Relaxed structures: ZrSe3

In ZrSe3, one Se atom in 24 (site 3 of 3) was replaced by B, Ti or Ir. All runs used one cell of 32 atoms, in which the atoms and the lattice relaxed.

ZrSe3 (P21/m), relaxed in rVV10:
{"group": "P2_1/m", "cell": {"a": 5.5, "b": 3.804, "c": 9.555, "beta": 97.12}, "sites": [["Se", "2e", 0.0446, 0.75, 0.8272], ["Se", "2e", 0.2625, 0.25, 0.5545], ["Se", "2e", 0.391, 0.25, 0.164], ["Zr", "2e", 0.2162, 0.75, 0.3414]]}

B substituting for Se (site 3 of 3) in ZrSe3 (P21/m), 1 in 24, relaxed in rVV10:
32
Lattice="-5.5273 7.56 -0.0314 -5.5162 -7.5521 -0.0015 4.2901 -0.0217 9.3679" pbc="T T T"
Se -3.525 0.83 1.492
Se -0.48 0.835 1.545
Se -6.271 -2.863 1.588
Se -8.985 1.006 1.563
Se -6.061 1.003 1.627
Se -3.227 4.69 1.574
Se -3.456 -2.958 1.785
Se -6.049 4.591 1.786
Zr -4.884 -0.981 3.118
Zr -4.571 2.802 3.144
Zr -4.624 6.578 3.101
Zr -4.921 -4.751 3.153
B -2.004 -3.057 3.314
Se -1.997 -0.969 4.048
Se -7.517 -0.937 4.201
Se -1.994 2.716 4.224
Se -4.733 4.674 5.149
Se -4.788 -2.883 5.167
Se -4.821 0.923 5.176
Se 0.838 0.921 5.189
Zr -2.006 -2.87 6.047
Zr -2.008 4.646 6.24
Zr -7.521 0.761 6.294
Zr -2.001 0.866 6.268
Se -3.211 -4.755 7.698
Se -0.775 -4.745 7.67
Se -3.274 -1.065 7.748
Se -0.725 -1.07 7.736
Se -6.225 -1.051 7.831
Se -0.778 2.755 7.849
Se 2.229 -1.056 7.88
Se -3.218 2.747 7.877

B substituting for Se (site 3 of 3) in ZrSe3 (P21/m), 1 in 24, relaxed in HSE06+D3(BJ):
32
Lattice="-5.3244 7.361 -0.0033 -5.2977 -7.3415 0.0328 4.0746 -0.0303 8.9972" pbc="T T T"
Se -3.392 0.833 1.428
Se -6.077 -2.788 1.546
Se -0.531 0.836 1.464
Se -8.655 0.982 1.514
Se -3.146 4.559 1.505
Se -3.375 -2.861 1.64
Se -5.891 0.968 1.554
Se -5.865 4.472 1.682
Zr -4.711 -0.946 3.006
Zr -4.463 2.735 3.036
Zr -4.506 6.407 2.985
Zr -4.717 -4.603 3.053
B -1.981 -3.032 3.159
Se -1.947 -0.986 3.896
Se -7.257 -0.915 4.069
Se -1.944 2.64 4.064
Se -4.622 -2.788 5.021
Se -4.652 0.899 5.029
Se 0.773 0.891 5.01
Se -4.595 4.558 4.996
Zr -1.952 -2.807 5.872
Zr -1.958 4.527 6.025
Zr -7.254 0.766 6.102
Zr -1.943 0.839 6.052
Se -3.091 -4.632 7.526
Se -0.744 -4.616 7.46
Se -3.176 -1.036 7.531
Se -0.692 -1.044 7.501
Se -5.985 -1.007 7.606
Se 2.119 -1.025 7.608
Se -0.756 2.686 7.595
Se -3.101 2.672 7.653

Ti substituting for Se (site 3 of 3) in ZrSe3 (P21/m), 1 in 24, spin-polarized, relaxed in rVV10:
32
Lattice="-5.5158 7.5045 -0.0108 -5.5158 -7.5045 -0.0108 4.2767 0 9.4548" pbc="T T T"
Se -3.505 -2.893 1.603
Se -6.242 -2.688 1.59
Se -0.726 0.812 1.601
Se -3.36 0.853 1.604
Se -9.02 1.017 1.592
Se -3.36 4.776 1.604
Se -6.11 1.054 1.724
Se -6.11 4.574 1.724
Ti -2.149 -4.69 2.893
Zr -5.143 -4.69 3.032
Zr -4.472 2.814 3.147
Zr -4.764 -0.942 3.216
Zr 0.752 -0.935 3.227
Se -1.982 -0.986 4.301
Se -7.498 -0.89 4.29
Se -2.015 2.814 4.316
Se -4.623 -2.902 5.157
Se -4.787 0.967 5.226
Se 0.893 1.026 5.168
Se -4.787 4.662 5.226
Zr -1.982 0.946 6.343
Zr -1.982 4.682 6.343
Zr -1.953 -2.745 6.396
Zr -7.469 0.869 6.385
Se -0.666 -4.69 7.849
Se -3.247 -4.69 7.866
Se -6.173 -0.975 7.904
Se 2.252 -0.958 7.947
Se -3.264 -0.918 7.936
Se -0.657 -0.901 7.914
Se -3.257 2.814 7.92
Se -0.674 2.814 7.884

Ti substituting for Se (site 3 of 3) in ZrSe3 (P21/m), 1 in 24, spin-polarized, relaxed in HSE06+D3(BJ):
32
Lattice="-5.3125 7.3011 0.0122 -5.3125 -7.3011 0.0122 4.0803 0 9.0507" pbc="T T T"
Se -6.039 -2.62 1.502
Se -3.228 0.811 1.483
Se -0.726 0.795 1.49
Se -3.228 4.665 1.483
Se -3.369 -2.833 1.553
Se -8.682 1.008 1.565
Se -5.905 1.013 1.613
Se -5.905 4.463 1.613
Zr -4.949 -4.563 2.912
Ti -7.315 2.738 2.94
Zr -4.317 2.738 2.95
Zr -4.608 -0.913 3.069
Zr 0.704 -0.912 3.057
Se -1.941 -0.975 4.106
Se -7.253 -0.85 4.118
Se -1.958 2.738 4.11
Se -4.501 -2.813 4.998
Se -4.651 0.962 5.025
Se 0.812 0.988 4.985
Se -4.651 4.514 5.025
Zr -1.927 0.925 6.096
Zr -1.927 4.551 6.096
Zr -1.919 -6.446 6.168
Zr -1.919 -2.68 6.168
Se -3.178 -4.563 7.624
Se -0.647 -4.563 7.59
Se -0.644 -0.88 7.639
Se -3.174 2.738 7.645
Se -0.654 2.738 7.612
Se -5.956 -0.945 7.651
Se -3.185 -0.879 7.664
Se 2.128 -0.946 7.652

Ir substituting for Se (site 3 of 3) in ZrSe3 (P21/m), 1 in 24, spin-polarized, relaxed in rVV10:
32
Lattice="-5.4507 7.5805 -0.0199 -5.4507 -7.5805 -0.0199 4.2423 0 9.543" pbc="T T T"
Se -3.53 -2.848 1.501
Se -3.575 0.926 1.49
Se -8.981 0.953 1.481
Se -3.575 4.759 1.49
Se -5.95 -2.792 1.628
Se -0.5 0.897 1.648
Se -5.993 0.976 1.725
Se -5.993 4.709 1.725
Zr -4.698 -4.738 3.172
Zr -4.682 -0.946 3.225
Zr -4.692 2.843 3.244
Zr -4.682 6.631 3.225
Se -7.411 -0.965 4.233
Se -1.965 2.843 4.228
Ir -1.998 -4.738 4.287
Se -1.961 -0.931 4.253
Se -4.618 -2.887 5.225
Se 0.833 0.991 5.245
Se -4.711 0.964 5.257
Se -4.711 4.721 5.257
Zr -1.955 -6.564 6.271
Zr -1.955 -2.912 6.271
Zr -1.959 0.96 6.261
Zr -1.959 4.725 6.261
Se -6.164 -0.962 7.826
Se -0.713 -0.933 7.846
Se -3.122 -0.935 7.95
Se -0.709 2.843 7.854
Se -0.716 -4.738 7.957
Se 2.329 -0.96 7.97
Se -3.114 2.843 7.97
Se -3.113 -4.738 8.076

Ir substituting for Se (site 3 of 3) in ZrSe3 (P21/m), 1 in 24, spin-polarized, relaxed in HSE06+D3(BJ):
32
Lattice="-5.2652 7.3844 -0.0182 -5.2652 -7.3844 -0.0182 4.0963 0 9.1965" pbc="T T T"
Se -3.426 -2.772 1.397
Se -8.691 0.926 1.379
Se -3.463 0.904 1.393
Se -3.463 4.634 1.393
Se -5.772 -2.698 1.525
Se -0.507 0.852 1.543
Se -5.804 0.951 1.634
Se -5.804 4.587 1.634
Zr -4.58 -4.615 3.013
Zr -4.521 -0.92 3.104
Zr -4.531 2.769 3.112
Zr -4.521 6.458 3.104
Ir -1.964 -4.615 4.117
Se -7.155 -0.931 4.075
Se -1.89 -0.915 4.093
Se -1.904 2.769 4.055
Se -4.446 -2.833 5.035
Se -4.551 0.944 5.082
Se 0.819 0.987 5.053
Se -4.551 4.594 5.082
Zr -1.885 0.938 6.043
Zr -1.885 4.6 6.043
Zr -1.882 -6.415 6.083
Zr -1.882 -2.815 6.083
Se -5.933 -0.949 7.582
Se -0.668 -0.897 7.6
Se -0.666 2.769 7.603
Se -0.671 -4.615 7.7
Se -3.007 -0.904 7.711
Se 2.258 -0.943 7.73
Se -3 2.769 7.726
Se -3 -4.615 7.832
